Relaxed structures: AuScO2

Biaxial strain was applied to AuScO2 in the (0001) plane. Positive strain is tensile. The atoms and the rest of the lattice relaxed, so that the only stress is the imposed one.

AuScO2 (P63/mmc), -1.5% biaxial strain in the (0001) plane, relaxed in PBEsol (Quantum ESPRESSO) (doubtful):
{"group": "P6_3/mmc", "cell": {"a": 3.165, "c": 12.24}, "sites": [["Au", "2c", "1/3", "2/3", 0.25], ["O", "4f", "1/3", "2/3", 0.0832], ["Sc", "2a", 0, 0, 0]]}

AuScO2 (P63/mmc), +1.5% biaxial strain in the (0001) plane, relaxed in PBEsol (Quantum ESPRESSO) (doubtful):
{"group": "P6_3/mmc", "cell": {"a": 3.261, "c": 12.016}, "sites": [["Au", "2c", "1/3", "2/3", 0.25], ["O", "4f", "1/3", "2/3", 0.081], ["Sc", "2a", 0, 0, 0]]}

AuScO2 (P63/mmc), +3% biaxial strain in the (0001) plane, relaxed in PBEsol (Quantum ESPRESSO) (doubtful):
{"group": "P6_3/mmc", "cell": {"a": 3.309, "c": 11.907}, "sites": [["Au", "2c", "1/3", "2/3", 0.25], ["O", "4f", "1/3", "2/3", 0.0798], ["Sc", "2a", 0, 0, 0]]}

AuScO2 (P63/mmc), +3% biaxial strain in the (0001) plane, other dimensions held, relaxed in PBEsol (Quantum ESPRESSO) (doubtful):
{"group": "P6_3/mmc", "cell": {"a": 3.309, "c": 12.127}, "sites": [["Au", "2c", "1/3", "2/3", 0.25], ["O", "4f", "1/3", "2/3", 0.0807], ["Sc", "2a", 0, 0, 0]]}
